Relaxed structures: HgZnS2

Biaxial strain was applied to HgZnS2 in the (0001) plane. Positive strain is tensile. Indices refer to the conventional cell of the ordered crystal (R3m). The atoms and the rest of the lattice relaxed, so that the only stress is the imposed one.

HgZnS2 (R3m), +1% biaxial strain in the (0001) plane, relaxed in PBE (VASP):
{"group": "R3m", "cell": {"a": 4.069, "c": 19.85}, "sites": [["Hg", "3a", 0, 0, 0.9977], ["S", "3a", 0, 0, 0.3828], ["S", "3a", 0, 0, 0.8685], ["Zn", "3a", 0, 0, 0.5009]]}

HgZnS2 (R3m), +2% biaxial strain in the (0001) plane, relaxed in PBE (VASP):
{"group": "R3m", "cell": {"a": 4.109, "c": 19.711}, "sites": [["Hg", "3a", 0, 0, 0.9985], ["S", "3a", 0, 0, 0.3822], ["S", "3a", 0, 0, 0.8681], ["Zn", "3a", 0, 0, 0.5011]]}

HgZnS2 (R3m), +3% biaxial strain in the (0001) plane, relaxed in PBE (VASP):
{"group": "R3m", "cell": {"a": 4.149, "c": 19.577}, "sites": [["Hg", "3a", 0, 0, 0.0007], ["S", "3a", 0, 0, 0.1323], ["S", "3a", 0, 0, 0.6184], ["Zn", "3a", 0, 0, 0.4986]]}

HgZnS2 (R3m), +3% biaxial strain in the (0001) plane, other dimensions held, relaxed in PBE (VASP):
{"group": "R3m", "cell": {"a": 4.149, "c": 19.991}, "sites": [["Hg", "3a", 0, 0, 0.0014], ["S", "3a", 0, 0, 0.1314], ["S", "3a", 0, 0, 0.6178], ["Zn", "3a", 0, 0, 0.4994]]}
